Computed properties of Hf5C4N (I4/m)

The starting structure is that of HfC (Fm-3m), with 1/5 of the C replaced by N in one ordered arrangement.

How was it computed?
Our DFT code relaxed the cell in r2SCAN, with our DFT code's soft PAW datasets, plane waves to 500 eV, Gaussian smearing of 0.1 eV. A copy was also relaxed with PBEsol (our DFT code) and the machine-learned potential PET-OMat-S.

Computing times, on virtual CPUs of a shared Intel Xeon server
Method | k-points | One run
r2SCAN (our DFT code) | 8×8×8 | 3.7 min on 1 CPU
r2SCAN (VASP) | 8×8×8 | not given
PBEsol (our DFT code) | 8×8×8 | 3.1 min on 1 CPU
r2SCAN+SOC (our DFT code) | 8×8×8 | 3.8 min on 2 CPUs
HSE06 (our DFT code) | 8×8×8 | 1.9 min on 12 CPUs
PET-OMat-S | n/a | under 1 s on 1 CPU
One run is the wall time to compute the 10-atom cell from scratch, at fixed geometry with those k-points, plus any analysis of its bands, orbitals and charges, which differs between methods.

The formation energy's elemental references include diamond-cubic C. The density of states is a broadened average over interpolated bands, and can be 20% or more from the value at the Fermi level itself.

Where are the atoms?
data_Hf5C4N
_symmetry_space_group_name_H-M 'I4/m'
_symmetry_Int_Tables_number 87
_cell_length_a 7.306
_cell_length_b 7.306
_cell_length_c 4.616
_cell_angle_alpha 90
_cell_angle_beta 90
_cell_angle_gamma 90
loop_
_atom_site_label
_atom_site_fract_x
_atom_site_fract_y
_atom_site_fract_z
C1 0.0995 0.2986 0
N1 0 0 0.5
Hf1 0.3989 0.1989 0
Hf2 0 0 0

What does the calculation predict?
Property | Method and value
Formation energy (eV/atom) | r2SCAN gives −1.350, PBEsol gives −1.229, PET-OMat-S gives −1.224
Volume per atom (Å³) | r2SCAN gives 12.32, PBEsol gives 12.08, PET-OMat-S gives 12.36
Bulk modulus (GPa) | PET-OMat-S gives 242
Density of states at E_F (states/eV per atom) | r2SCAN gives 0.14, PBEsol gives 0.16
Highest phonon at Γ (cm⁻¹) | PBEsol gives 637, PET-OMat-S gives 627

It has no band gap in r2SCAN, and the states at the Fermi level are mainly Hf d and C p. It has none in HSE06 either.

What is known of its stability?
At 0 K, PBEsol finds no imaginary vibration at the zone centre.